Relaxed structures: Pt2Si3

One point defect at a time was put into Pt2Si3: Si vacancy (6-fold site); Pt vacancy; Si-on-Pt antisite. The perfect cell has 40 atoms. Its lattice was held, and the atoms relaxed.

A neutral Si vacancy (6-fold site) in Pt2Si3 (P63/mmc), 40-atom cell, relaxed in PBE (VASP):
{"group": "P-6m2", "cell": {"a": 7.877, "c": 12.092}, "sites": [["Pt", "2h", "1/3", "2/3", 0.3885], ["Pt", "2i", "2/3", "1/3", 0.1124], ["Pt", "6n", 0.1725, 0.345, 0.1143], ["Pt", "6n", 0.3339, 0.167, 0.3865], ["Si", "1b", 0, 0, 0.5], ["Si", "2h", "1/3", "2/3", 0.1893], ["Si", "2i", "2/3", "1/3", 0.3123], ["Si", "3j", 0.0012, 0.5006, 0], ["Si", "3k", 0.5009, 0.0019, 0.5], ["Si", "6n", 0.166, 0.3319, 0.3155], ["Si", "6n", 0.3292, 0.1646, 0.1803]]}

A neutral Pt vacancy in Pt2Si3 (P63/mmc), 40-atom cell, relaxed in PBE (VASP):
{"group": "P3m1", "cell": {"a": 7.877, "c": 12.092}, "sites": [["Pt", "1a", 0, 0, 0.1628], ["Pt", "1c", "2/3", "1/3", 0.6338], ["Pt", "1c", "2/3", "1/3", 0.8594], ["Pt", "3d", 0.1641, 0.3281, 0.8678], ["Pt", "3d", 0.1672, 0.3344, 0.6421], ["Pt", "3d", 0.5003, 0.0006, 0.3621], ["Pt", "3d", 0.5026, 0.0052, 0.1352], ["Si", "1a", 0, 0, 0.5059], ["Si", "1a", 0, 0, 0.949], ["Si", "1b", "1/3", "2/3", 0.2466], ["Si", "1b", "1/3", "2/3", 0.7558], ["Si", "1c", "2/3", "1/3", 0.0628], ["Si", "1c", "2/3", "1/3", 0.4346], ["Si", "3d", 0.0055, 0.5027, 0.565], ["Si", "3d", 0.1636, 0.3272, 0.4365], ["Si", "3d", 0.1639, 0.3277, 0.0712], ["Si", "3d", 0.3319, 0.1659, 0.7486], ["Si", "3d", 0.3372, 0.1686, 0.2463], ["Si", "3d", 0.5001, 0.0002, 0.9339]]}

A neutral Si-on-Pt antisite in Pt2Si3 (P63/mmc), 40-atom cell, relaxed in PBE (VASP):
{"group": "P3m1", "cell": {"a": 7.877, "c": 12.092}, "sites": [["Pt", "1a", 0, 0, 0.1669], ["Pt", "1c", "2/3", "1/3", 0.6331], ["Pt", "1c", "2/3", "1/3", 0.8597], ["Pt", "3d", 0.1641, 0.3282, 0.8651], ["Pt", "3d", 0.1694, 0.3387, 0.6376], ["Pt", "3d", 0.5004, 0.0008, 0.3599], ["Pt", "3d", 0.5013, 0.0026, 0.1324], ["Si", "1a", 0, 0, 0.372], ["Si", "1a", 0, 0, 0.5796], ["Si", "1a", 0, 0, 0.9472], ["Si", "1b", "1/3", "2/3", 0.2449], ["Si", "1b", "1/3", "2/3", 0.7633], ["Si", "1c", "2/3", "1/3", 0.0608], ["Si", "1c", "2/3", "1/3", 0.4327], ["Si", "3d", 0.0015, 0.5007, 0.9324], ["Si", "3d", 0.163, 0.3259, 0.069], ["Si", "3d", 0.167, 0.334, 0.4337], ["Si", "3d", 0.3349, 0.1674, 0.7491], ["Si", "3d", 0.3522, 0.1761, 0.2382], ["Si", "3d", 0.5001, 0.0002, 0.5626]]}
